Relaxed structures: Au2Zn3

Films of Au2Zn3 were cut with (0001), (10-10) or (11-20) faces. Each has the bulk's composition, and bare surfaces. The in-plane lattice was held at the bulk's, and all atoms relaxed.

Au2Zn3 (P-3m1), relaxed in r2SCAN:
{"group": "P-3m1", "cell": {"a": 4.302, "c": 5.359}, "sites": [["Au", "2d", "1/3", "2/3", 0.166], ["Zn", "1a", 0, 0, 0], ["Zn", "2d", "1/3", "2/3", 0.6419]]}

Au2Zn3 (P-3m1), relaxed in PBEsol:
{"group": "P-3m1", "cell": {"a": 4.284, "c": 5.317}, "sites": [["Au", "2d", "1/3", "2/3", 0.1628], ["Zn", "1a", 0, 0, 0], ["Zn", "2d", "1/3", "2/3", 0.6409]]}

Au2Zn3 (P-3m1), relaxed in r2SCAN+D3(BJ):
{"group": "P-3m1", "cell": {"a": 4.271, "c": 5.335}, "sites": [["Au", "2d", "1/3", "2/3", 0.166], ["Zn", "1a", 0, 0, 0], ["Zn", "2d", "1/3", "2/3", 0.6413]]}

The (0001) surface of Au2Zn3 (P-3m1), 10.6 Å film, relaxed in r2SCAN:
10
Lattice="4.3015 0 0 -2.1508 3.7252 0 0 0 22.1131" pbc="T T F"
Zn 0 2.483 6.626
Au 2.151 1.242 7.308
Zn 0 0 8.286
Au 0 2.483 9.374
Zn 2.151 1.242 10.185
Zn 0 2.483 11.928
Au 2.151 1.242 12.739
Zn 0 0 13.828
Au 0 2.483 14.805
Zn 2.151 1.242 15.487

The (0001) surface of Au2Zn3 (P-3m1), 10.6 Å film, relaxed in PBEsol:
10
Lattice="4.284 0 0 -2.142 3.71 0 0 0 22.1131" pbc="T T F"
Zn 0 2.473 6.654
Au 2.142 1.237 7.39
Zn 0 0 8.319
Au 0 2.473 9.365
Zn 2.142 1.237 10.21
Zn 0 2.473 11.903
Au 2.142 1.237 12.748
Zn 0 0 13.794
Au 0 2.473 14.723
Zn 2.142 1.237 15.459

The (0001) surface of Au2Zn3 (P-3m1), 10.6 Å film, relaxed in r2SCAN+D3(BJ):
10
Lattice="4.2706 0 0 -2.1353 3.6984 0 0 0 22.1131" pbc="T T F"
Zn 0 2.466 6.611
Au 2.135 1.233 7.324
Zn 0 0 8.315
Au 0 2.466 9.369
Zn 2.135 1.233 10.203
Zn 0 2.466 11.91
Au 2.135 1.233 12.744
Zn 0 0 13.798
Au 0 2.466 14.789
Zn 2.135 1.233 15.502

The (10-10) surface of Au2Zn3 (P-3m1), 11.1 Å film, relaxed in r2SCAN:
15
Lattice="4.3015 0 0 0 5.3594 0 0 0 22.9018" pbc="T T F"
Au 0 0.982 6.607
Zn 0 3.503 6.629
Zn 2.151 0.001 7.579
Au 0 4.503 9.002
Zn 0 1.953 9.149
Au 2.151 0.873 10.176
Zn 2.151 3.447 10.211
Zn 0 0 11.451
Zn 2.151 1.912 12.691
Au 2.151 4.486 12.726
Zn 0 3.406 13.753
Au 0 0.857 13.9
Zn 2.151 5.359 15.323
Zn 0 1.857 16.273
Au 0 4.378 16.295

The (10-10) surface of Au2Zn3 (P-3m1), 11.1 Å film, relaxed in PBEsol:
15
Lattice="4.284 0 0 0 5.3166 0 0 0 22.9018" pbc="T T F"
Au 0 0.953 6.631
Zn 0 3.466 6.648
Zn 2.142 5.302 7.598
Au 0 4.48 9.013
Zn 0 1.94 9.151
Au 2.142 0.845 10.178
Zn 2.142 3.41 10.225
Zn 0 0 11.451
Zn 2.142 1.906 12.677
Au 2.142 4.472 12.724
Zn 0 3.377 13.751
Au 0 0.836 13.889
Zn 2.142 0.015 15.304
Zn 0 1.851 16.254
Au 0 4.364 16.271

The (10-10) surface of Au2Zn3 (P-3m1), 11.1 Å film, relaxed in r2SCAN+D3(BJ):
15
Lattice="4.2706 0 0 0 5.3353 0 0 0 22.9018" pbc="T T F"
Au 0 0.987 6.612
Zn 0 3.5 6.639
Zn 2.135 5.32 7.585
Au 0 4.485 9.013
Zn 0 1.948 9.146
Au 2.135 0.867 10.177
Zn 2.135 3.429 10.229
Zn 0 0 11.451
Zn 2.135 1.906 12.672
Au 2.135 4.468 12.725
Zn 0 3.387 13.756
Au 0 0.85 13.889
Zn 2.135 0.016 15.317
Zn 0 1.835 16.263
Au 0 4.348 16.29

The (11-20) surface of Au2Zn3 (P-3m1), 8.6 Å film, relaxed in r2SCAN:
20
Lattice="5.3594 0 0 0 7.4504 0 0 0 19.4314" pbc="T T F"
Zn 0 3.725 6.341
Au 4.548 1.281 6.544
Au 0.811 6.17 6.544
Zn 1.957 1.101 6.594
Zn 3.402 6.35 6.594
Au 0.941 2.496 8.576
Au 4.419 4.954 8.576
Zn 0 0 8.741
Zn 3.481 2.487 8.694
Zn 1.879 4.964 8.694
Zn 1.879 1.238 10.737
Zn 0 3.725 10.691
Zn 3.481 6.212 10.737
Au 4.419 1.229 10.855
Au 0.941 6.221 10.855
Zn 3.402 2.625 12.837
Zn 1.957 4.826 12.837
Au 0.811 2.445 12.888
Au 4.548 5.006 12.888
Zn 0 0 13.091

The (11-20) surface of Au2Zn3 (P-3m1), 8.6 Å film, relaxed in PBEsol:
20
Lattice="5.3166 0 0 0 7.42 0 0 0 19.4314" pbc="T T F"
Zn 0 3.71 6.362
Au 4.53 1.263 6.548
Au 0.787 6.157 6.548
Zn 1.947 1.105 6.611
Zn 3.369 6.315 6.611
Au 0.911 2.488 8.593
Au 4.406 4.932 8.593
Zn 0 0 8.732
Zn 3.444 2.473 8.681
Zn 1.872 4.947 8.681
Zn 0 3.71 10.7
Zn 1.872 1.237 10.751
Au 4.406 1.222 10.838
Au 0.911 6.198 10.838
Zn 3.444 6.183 10.751
Zn 3.369 2.605 12.82
Zn 1.947 4.815 12.82
Au 0.787 2.447 12.883
Au 4.53 4.973 12.883
Zn 0 0 13.07

The (11-20) surface of Au2Zn3 (P-3m1), 8.6 Å film, relaxed in r2SCAN+D3(BJ):
20
Lattice="5.3353 0 0 0 7.3969 0 0 0 19.4314" pbc="T T F"
Zn 0 3.698 6.34
Au 4.529 1.267 6.538
Au 0.806 6.13 6.538
Zn 1.949 1.108 6.592
Zn 3.386 6.289 6.592
Au 0.932 2.484 8.584
Au 4.404 4.913 8.584
Zn 0 0 8.734
Zn 3.461 2.457 8.691
Zn 1.874 4.94 8.691
Zn 1.874 1.242 10.741
Zn 0 3.698 10.697
Zn 3.461 6.155 10.741
Au 4.404 1.215 10.848
Au 0.932 6.182 10.848
Zn 3.386 2.59 12.84
Zn 1.949 4.807 12.84
Au 0.806 2.432 12.893
Au 4.529 4.965 12.893
Zn 0 0 13.091
